Orthorhombic Mg8S3O2SeTe2 from first principles

Mg8S3O2SeTe2 was derived from Cd8S5SeTe2 (Pmm2; itself made from CdS by substitution) by replacing 40% of the S by O in an ordered pattern, then replacing Cd by Mg.

How was it computed?
The geometry is from PBEsol (VASP, 520 eV cutoff) under symmetry constraints. Values from the machine-learned potential SevenNet-l3i5 follow a separate relaxation.

Computing times, on virtual CPUs of a shared Intel Xeon server
Method | k-points | One run
PBEsol (VASP) | 8×4×3 | 3.1 min on 2 CPUs
SevenNet-l3i5 | n/a | 1.1 s on 1 CPU
One run is the wall time to compute the 16-atom cell from scratch, at fixed geometry with those k-points, plus any analysis of its bands, orbitals and charges, which differs between methods.

A machine-learned potential finds that this structure, once disturbed, distorts and gains at least 35 meV per atom. The formation energy's elemental references include the S8 molecule. Optical values are for the mean permittivity over polarisations, from direct transitions, broadened by 0.1 eV or more, and lack excitons, local fields and phonons. They have a k-mesh of their own (12×6×4), which can leave them a few per cent off. In tests on transparent crystals, the index at 589 nm was typically 11% too high in PBEsol and 6% too high in r2SCAN.

What does the calculation predict?
Property | PBEsol | SevenNet-l3i5
Formation energy (eV/atom) | −1.382 | −1.390
Volume per atom (Å³) | 21.75 | 22.52
Reflectance at 589 nm (%) | 17.9 | n/a
Refractive index at 589 nm | 2.46 | n/a

It has no band gap in PBEsol.

What is known of its stability?
At 0 K, SevenNet-l3i5 finds it unstable, with imaginary vibration at the zone centre (down to 28i cm⁻¹).

Where are the atoms?
data_Mg8S3O2SeTe2
_symmetry_space_group_name_H-M 'Pmm2'
_symmetry_Int_Tables_number 25
_cell_length_a 4.024
_cell_length_b 8.225
_cell_length_c 10.513
_cell_angle_alpha 90
_cell_angle_beta 90
_cell_angle_gamma 90
loop_
_atom_site_label
_atom_site_fract_x
_atom_site_fract_y
_atom_site_fract_z
S1 0 0.2471 0.6317
O1 0.5 0 0.8536
S2 0.5 0.5 0.8381
O2 0.5 0.5 0.4025
Se1 0.5 0 0.3735
Mg1 0 0 0.9422
Mg2 0.5 0.2984 0.294
Mg3 0 0 0.5105
Mg4 0 0.5 0.5012
Mg5 0.5 0.216 0.7608
Mg6 0 0.5 0.9619
Te1 0 0.2468 0.1218